Relaxed structures: Ni3Ag3Sn2

Biaxial strain was applied to Ni3Ag3Sn2 in the (001) plane. Positive strain is tensile. Indices refer to the conventional cell of the ordered crystal (Pm). The atoms and the rest of the lattice relaxed, so that the only stress is the imposed one.

Ni3Ag3Sn2 (Pm), relaxed in PBE (VASP):
{"group": "Pm", "cell": {"a": 5.368, "b": 4.396, "c": 5.543, "beta": 93.19}, "sites": [["Ag", "1a", 0.0983, 0, 0.6895], ["Ag", "1b", 0.2804, 0.5, 0.9598], ["Ag", "1b", 0.9014, 0.5, 0.3137], ["Ni", "1a", 0.2243, 0, 0.2244], ["Ni", "1a", 0.6343, 0, 0.5163], ["Ni", "1b", 0.78, 0.5, 0.7965], ["Sn", "1a", 0.6818, 0, 0.0266], ["Sn", "1b", 0.3994, 0.5, 0.4731]]}

Ni3Ag3Sn2 (Pm), relaxed in r2SCAN (GPAW):
{"group": "Pm", "cell": {"a": 5.332, "b": 4.351, "c": 5.477, "beta": 93.18}, "sites": [["Ag", "1a", 0.0952, 0, 0.686], ["Ag", "1b", 0.2757, 0.5, 0.9565], ["Ag", "1b", 0.9043, 0.5, 0.3165], ["Ni", "1a", 0.2298, 0, 0.2233], ["Ni", "1a", 0.6319, 0, 0.5185], ["Ni", "1b", 0.7755, 0.5, 0.7988], ["Sn", "1a", 0.6856, 0, 0.0293], ["Sn", "1b", 0.4019, 0.5, 0.471]]}

Ni3Ag3Sn2 (Pm), relaxed in WC (SIESTA):
{"group": "Pm", "cell": {"a": 5.263, "b": 4.344, "c": 5.472, "beta": 93.15}, "sites": [["Ag", "1a", 0.1027, 0, 0.6917], ["Ag", "1b", 0.2845, 0.5, 0.9628], ["Ag", "1b", 0.8981, 0.5, 0.312], ["Ni", "1a", 0.2141, 0, 0.2226], ["Ni", "1a", 0.6365, 0, 0.5167], ["Ni", "1b", 0.7868, 0.5, 0.7939], ["Sn", "1a", 0.6802, 0, 0.0259], ["Sn", "1b", 0.3972, 0.5, 0.4744]]}

Ni3Ag3Sn2 (Pm), +1.2% biaxial strain in the (001) plane, relaxed in PBE (VASP):
{"group": "Pm", "cell": {"a": 5.432, "b": 4.449, "c": 5.477, "beta": 93.45}, "sites": [["Ag", "1a", 0.0949, 0, 0.6869], ["Ag", "1b", 0.2747, 0.5, 0.9558], ["Ag", "1b", 0.9053, 0.5, 0.3173], ["Ni", "1a", 0.2292, 0, 0.2217], ["Ni", "1a", 0.6308, 0, 0.5197], ["Ni", "1b", 0.7771, 0.5, 0.8006], ["Sn", "1a", 0.6838, 0, 0.0285], ["Sn", "1b", 0.4041, 0.5, 0.4694]]}

Ni3Ag3Sn2 (Pm), +1.2% biaxial strain in the (001) plane, relaxed in WC (SIESTA):
{"group": "Pm", "cell": {"a": 5.326, "b": 4.397, "c": 5.406, "beta": 93.57}, "sites": [["Ag", "1a", 0.0995, 0, 0.6873], ["Ag", "1b", 0.2786, 0.5, 0.9576], ["Ag", "1b", 0.903, 0.5, 0.3168], ["Ni", "1a", 0.2184, 0, 0.218], ["Ni", "1a", 0.6319, 0, 0.5218], ["Ni", "1b", 0.7833, 0.5, 0.7995], ["Sn", "1a", 0.6827, 0, 0.0291], ["Sn", "1b", 0.4027, 0.5, 0.47]]}

Ni3Ag3Sn2 (Pm), +2.4% biaxial strain in the (001) plane, relaxed in PBE (VASP):
{"group": "Pm", "cell": {"a": 5.41, "b": 4.502, "c": 5.497, "beta": 93.71}, "sites": [["Ag", "1a", 0.6828, 0, 0.0911], ["Ag", "1b", 0.3219, 0.5, 0.91], ["Ag", "1b", 0.9502, 0.5, 0.2672], ["Ni", "1a", 0.218, 0, 0.2354], ["Ni", "1a", 0.5251, 0, 0.6261], ["Ni", "1b", 0.8052, 0.5, 0.7729], ["Sn", "1a", 0.0323, 0, 0.6881], ["Sn", "1b", 0.4645, 0.5, 0.4094]]}

Ni3Ag3Sn2 (Pm), +2.4% biaxial strain in the (001) plane, relaxed in WC (SIESTA):
{"group": "Pm", "cell": {"a": 5.341, "b": 4.449, "c": 5.389, "beta": 93.79}, "sites": [["Ag", "1a", 0.6825, 0, 0.0944], ["Ag", "1b", 0.3218, 0.5, 0.9083], ["Ag", "1b", 0.9509, 0.5, 0.2714], ["Ni", "1a", 0.2143, 0, 0.2255], ["Ni", "1a", 0.5283, 0, 0.6256], ["Ni", "1b", 0.8044, 0.5, 0.7788], ["Sn", "1a", 0.0336, 0, 0.6876], ["Sn", "1b", 0.4642, 0.5, 0.4084]]}

Ni3Ag3Sn2 (Pm), +3.6% biaxial strain in the (001) plane, relaxed in PBE (VASP) (doubtful):
{"group": "Pm", "cell": {"a": 5.347, "b": 4.555, "c": 5.561, "beta": 93.95}, "sites": [["Ag", "1a", 0.6796, 0, 0.0877], ["Ag", "1b", 0.3265, 0.5, 0.9145], ["Ag", "1b", 0.945, 0.5, 0.2589], ["Ni", "1a", 0.2154, 0, 0.2415], ["Ni", "1a", 0.5288, 0, 0.6228], ["Ni", "1b", 0.8093, 0.5, 0.7682], ["Sn", "1a", 0.0354, 0, 0.6921], ["Sn", "1b", 0.4599, 0.5, 0.4144]]}

Ni3Ag3Sn2 (Pm), +3.6% biaxial strain in the (001) plane, relaxed in r2SCAN (GPAW):
{"group": "Pm", "cell": {"a": 5.277, "b": 4.508, "c": 5.523, "beta": 93.9}, "sites": [["Ag", "1a", 0.6764, 0, 0.0852], ["Ag", "1b", 0.3288, 0.5, 0.9166], ["Ag", "1b", 0.942, 0.5, 0.2534], ["Ni", "1a", 0.2144, 0, 0.247], ["Ni", "1a", 0.5309, 0, 0.6209], ["Ni", "1b", 0.811, 0.5, 0.7636], ["Sn", "1a", 0.0382, 0, 0.6971], ["Sn", "1b", 0.4582, 0.5, 0.4161]]}

Ni3Ag3Sn2 (Pm), +3.6% biaxial strain in the (001) plane, relaxed in WC (SIESTA):
{"group": "Pm", "cell": {"a": 5.274, "b": 4.501, "c": 5.453, "beta": 93.89}, "sites": [["Ag", "1a", 0.6761, 0, 0.0889], ["Ag", "1b", 0.3287, 0.5, 0.9148], ["Ag", "1b", 0.9423, 0.5, 0.2612], ["Ni", "1a", 0.2093, 0, 0.2342], ["Ni", "1a", 0.5363, 0, 0.618], ["Ni", "1b", 0.81, 0.5, 0.7722], ["Sn", "1a", 0.0408, 0, 0.696], ["Sn", "1b", 0.4566, 0.5, 0.4148]]}

Ni3Ag3Sn2 (Pm), +3.6% biaxial strain in the (001) plane, other dimensions held, relaxed in PBE (VASP):
{"group": "Pm", "cell": {"a": 5.544, "b": 4.555, "c": 5.561, "beta": 93.3}, "sites": [["Ag", "1a", 0.6837, 0, 0.0891], ["Ag", "1b", 0.3206, 0.5, 0.9098], ["Ag", "1b", 0.9538, 0.5, 0.2624], ["Ni", "1a", 0.2251, 0, 0.2459], ["Ni", "1a", 0.5188, 0, 0.6294], ["Ni", "1b", 0.8029, 0.5, 0.7688], ["Sn", "1a", 0.0268, 0, 0.6853], ["Sn", "1b", 0.4683, 0.5, 0.4092]]}

Ni3Ag3Sn2 (Pm), +3.6% biaxial strain in the (001) plane, other dimensions held, relaxed in WC (SIESTA):
{"group": "Pm", "cell": {"a": 5.453, "b": 4.501, "c": 5.473, "beta": 93.27}, "sites": [["Ag", "1a", 0.0927, 0, 0.6818], ["Ag", "1b", 0.265, 0.5, 0.9531], ["Ag", "1b", 0.9086, 0.5, 0.3217], ["Ni", "1a", 0.2362, 0, 0.2195], ["Ni", "1a", 0.627, 0, 0.5242], ["Ni", "1b", 0.7742, 0.5, 0.8024], ["Sn", "1a", 0.6881, 0, 0.0303], ["Sn", "1b", 0.4082, 0.5, 0.4669]]}
